Relaxed structures: YInN2

Biaxial strain was applied to YInN2 in the (010) plane. Positive strain is tensile. Indices refer to the conventional cell of the ordered crystal (Cm). On the cubic axes of the simpler crystal in which Y and In aren't told apart, (010) is of the type {110}. The atoms and the rest of the lattice relaxed, so that the only stress is the imposed one.

YInN2 (Cm), +1.2% biaxial strain in the (010) plane, relaxed in PBEsol (VASP):
{"group": "Cm", "cell": {"a": 17.439, "b": 3.372, "c": 5.916, "beta": 109.61}, "sites": [["In", "2a", 0.0025, 0, 0.0066], ["In", "2a", 0.3305, 0.5, 0.162], ["In", "2a", 0.4979, 0, 0.4952], ["N", "2a", 0.0822, 0, 0.4138], ["N", "2a", 0.0823, 0.5, 0.9176], ["N", "2a", 0.2489, 0.5, 0.7407], ["N", "2a", 0.2495, 0, 0.2488], ["N", "2a", 0.4173, 0, 0.0949], ["N", "2a", 0.4201, 0.5, 0.5868], ["Y", "2a", 0.1638, 0, 0.8286], ["Y", "2a", 0.1654, 0.5, 0.3316], ["Y", "2a", 0.3394, 0, 0.6734]]}

YInN2 (Cm), +2.4% biaxial strain in the (010) plane, relaxed in PBEsol (VASP):
{"group": "Cm", "cell": {"a": 17.645, "b": 3.351, "c": 5.986, "beta": 109.61}, "sites": [["In", "2a", 0.003, 0, 0.0064], ["In", "2a", 0.3303, 0.5, 0.1617], ["In", "2a", 0.4974, 0, 0.4935], ["N", "2a", 0.0822, 0, 0.415], ["N", "2a", 0.0828, 0.5, 0.9201], ["N", "2a", 0.2486, 0.5, 0.7393], ["N", "2a", 0.2497, 0, 0.2481], ["N", "2a", 0.417, 0, 0.094], ["N", "2a", 0.4203, 0.5, 0.5875], ["Y", "2a", 0.1638, 0, 0.8285], ["Y", "2a", 0.1655, 0.5, 0.3321], ["Y", "2a", 0.3393, 0, 0.6738]]}

YInN2 (Cm), +3.6% biaxial strain in the (010) plane, relaxed in PBEsol (VASP):
{"group": "Cm", "cell": {"a": 17.852, "b": 3.331, "c": 6.057, "beta": 109.61}, "sites": [["In", "2a", 0.0034, 0, 0.0052], ["In", "2a", 0.33, 0.5, 0.1609], ["In", "2a", 0.4967, 0, 0.4905], ["N", "2a", 0.0821, 0, 0.4162], ["N", "2a", 0.0835, 0.5, 0.9235], ["N", "2a", 0.2483, 0.5, 0.738], ["N", "2a", 0.2499, 0, 0.2477], ["N", "2a", 0.4166, 0, 0.0935], ["N", "2a", 0.4208, 0.5, 0.5892], ["Y", "2a", 0.1637, 0, 0.8284], ["Y", "2a", 0.1656, 0.5, 0.3326], ["Y", "2a", 0.3393, 0, 0.6743]]}

YInN2 (Cm), +3.6% biaxial strain in the (010) plane, other dimensions held, relaxed in PBEsol (VASP):
{"group": "Cm", "cell": {"a": 17.852, "b": 3.396, "c": 6.057, "beta": 109.61}, "sites": [["In", "2a", 0.0038, 0, 0.005], ["In", "2a", 0.3294, 0.5, 0.1577], ["In", "2a", 0.4965, 0, 0.4907], ["N", "2a", 0.0821, 0, 0.4138], ["N", "2a", 0.084, 0.5, 0.922], ["N", "2a", 0.2484, 0.5, 0.7385], ["N", "2a", 0.2498, 0, 0.2483], ["N", "2a", 0.416, 0, 0.0962], ["N", "2a", 0.4214, 0.5, 0.5946], ["Y", "2a", 0.1635, 0, 0.8275], ["Y", "2a", 0.1657, 0.5, 0.3319], ["Y", "2a", 0.3394, 0, 0.6738]]}
